Crystal record: MgPbO3 (R3c)

MgPbO3 was built from MgSiO3 (R3c; itself made from Ga2O3 by substitution) by replacing Si by Pb.

How was it computed?
Structure relaxed by PBEsol in our DFT code. Also run on that structure: G0W0@PBE (VASP). Relaxed separately: the machine-learned potential MACE-MPA-0.

Computing times, on virtual CPUs of a shared Intel Xeon (Granite Rapids) server
Method | k-points | One run
PBEsol (our DFT code) | 6×6×6 | 42 s on 1 CPU
r2SCAN+rVV10 (our DFT code) | 6×6×6 | 35 s on 1 CPU
HSE06 (our DFT code) | 4×4×4 | 83 s on 2 CPUs
G0W0@PBE (VASP) | 3×3×3 | not given
MACE-MPA-0 | n/a | under 1 s on 1 CPU
One run is the wall time to compute the 10-atom cell from scratch, at fixed geometry with those k-points, plus any analysis of its bands, orbitals and charges, which differs between methods.

The G0W0@PBE gap is rough, as its k-mesh is coarse. Spin-orbit coupling is left out of the properties listed below, though the crystal holds Pb.

Where are the atoms?
The crystal is trigonal (R3c). Its primitive cell in fractional coordinates:
a, b, c = 5.714, 5.714, 5.714 Å; α, β, γ = 56.48°, 56.48°, 56.48°
O 0.9409 0.5337 0.2686
O 0.2686 0.9409 0.5337
O 0.5337 0.2686 0.9409
O 0.0337 0.4409 0.7686
O 0.4409 0.7686 0.0337
O 0.7686 0.0337 0.4409
Mg 0.1469 0.1469 0.1469
Mg 0.6469 0.6469 0.6469
Pb 0.3599 0.3599 0.3599
Pb 0.8599 0.8599 0.8599

Mg has 6 O at 2.06 to 2.16 Å; Pb has 6 O at 2.14 to 2.27 Å.

What does the calculation predict?
Property | Method and value
Band gap (eV) | PBEsol gives 1.00, G0W0@PBE gives 1.76
Formation energy (eV/atom) | PBEsol gives −1.665, MACE-MPA-0 gives −1.757
Volume per atom (Å³) | PBEsol gives 12.12, MACE-MPA-0 gives 12.50
Bulk modulus (GPa) | PBEsol gives 127, MACE-MPA-0 gives 122
Harmonic-mean electron mass (m_e) | PBEsol gives 0.272
Shear modulus (GPa) | PBEsol gives 68, MACE-MPA-0 gives 64

In PBEsol the gap is nearly direct; the valence edge is mainly O p.

What is known of its stability?
At 0 K, PBEsol finds no imaginary vibration at the zone centre.